Magnetic moments of SrCa2Co2O6 (I4/mmm)

The starting structure is that of Sr3Fe2O6 (I4/mmm), with Fe replaced by Co, and the Sr on one of its sites replaced by Ca.

VASP relaxed the atoms and the lattice in PBE+U, with PBE PAW potentials (O, Ca_pv, Co, Sr_sv), a 520 eV cutoff, Gaussian smearing of 0.05 eV, U = 3.32 eV on Co d and 4×4×4 k-points along the computed cell's own vectors. r2SCAN was run once at that geometry, with no U, from the same starting spins. The spins are collinear and spin–orbit coupling is left out, so no moment has an orbital part. An atom's moment is the part within a sphere round it, so the atoms' moments needn't add up to the cell's. In a test, such moments on V to Ni lay typically 0.2 to 0.4 μB from measured ordered moments. In a test, a search of spin orders like the one below ended with antiparallel spins for three in four known antiferromagnets, and with parallel ones for seven in eight ferromagnets.

Computing times, on virtual CPUs of a shared Intel Xeon server
Method | k-points | Work | Runs | Total CPU time
PBE+U (VASP) | 4×4×4 | 1 cell of 22 atoms, relaxed | 33 | 12 h
r2SCAN (VASP) | 4×4×4 | 1 cell of 22 atoms, fixed geometry | 1 | 55 min
A total includes any relaxation, mostly from another method's geometry, and further runs for band edges, spin states, other properties or references, whose cells and meshes can differ.

The PBE+U formation energy is against the pure elements, each relaxed by the same method but with no U on Co. It includes the fitted corrections of Wang et al. (2021) that the Materials Project uses: −0.687 eV for each O and −1.638 eV for each Co. In a test on known compounds, such values lay typically 0.05 eV per atom from measured enthalpies, and over 0.18 in one case of ten. It doesn't show whether the crystal is stable against other compounds.

Property | Method and value
Net spin moment of the 22-atom cell | PBE+U gives 0.00 μB, r2SCAN gives 0.00 μB
Formation energy | PBE+U gives −2.350 eV/atom
Volume | PBE+U gives 13.15 Å³ per atom

In PBE+U the state given has antiparallel spins that cancel, and a gap at the computed k-points. Its spins started with sizes of 4 μB on Co. The cell was doubled to hold this order. The crystal was first relaxed from a start with parallel spins, and two other patterns of signs were then tried at that geometry. The lower lay 232 meV per atom of Co below the first state, so it was relaxed in its turn and is the one given. The first had parallel spins, with a net moment of 14.79 μB for this cell. An order that wasn't tried may lie lower. The same was done from low starting moments on Co, which ended 74 meV per atom higher, with no moment on Co. The relaxation kept the symmetry of the atoms and their starting spins. Any distortions of under 0.02 Å were then averaged out.

The crystal is tetragonal (I4/mmm). Its 22-atom cell in extended XYZ format, in Å:
22
Lattice="3.8824 3.8824 0 -3.8824 3.8824 0 1.9412 -1.9412 9.5952" pbc="T T T"
O 1.941 1.941 5.66
O 0 3.882 3.935
O 1.941 3.882 7.861
O 0 1.941 7.861
O 0 1.941 1.734
O 1.941 3.882 1.734
O -1.941 1.941 5.66
O 0 0 3.935
O 1.941 0 7.861
O 3.882 1.941 7.861
O 0 5.824 1.734
O -1.941 3.882 1.734
Ca 1.941 1.941 3.373
Ca 0 3.882 6.222
Ca -1.941 1.941 3.373
Ca 0 0 6.222
Co 1.941 1.941 7.441
Co 0 3.882 2.154
Co -1.941 1.941 7.441
Co 0 0 2.154
Sr 1.941 1.941 0
Sr -1.941 1.941 0

Spin moments in μB, in the same order of atoms:
PBE+U: 0.30 −0.30 0.00 0.00 0.00 0.00 −0.30 0.30 0.00 0.00 0.00 0.00 0.02 −0.02 −0.02 0.02 2.84 −2.84 −2.84 2.84 0.00 0.00
r2SCAN: 0.32 −0.32 0.00 0.00 0.00 0.00 −0.32 0.32 0.00 0.00 0.00 0.00 0.02 −0.02 −0.02 0.02 2.71 −2.71 −2.71 2.71 0.00 0.00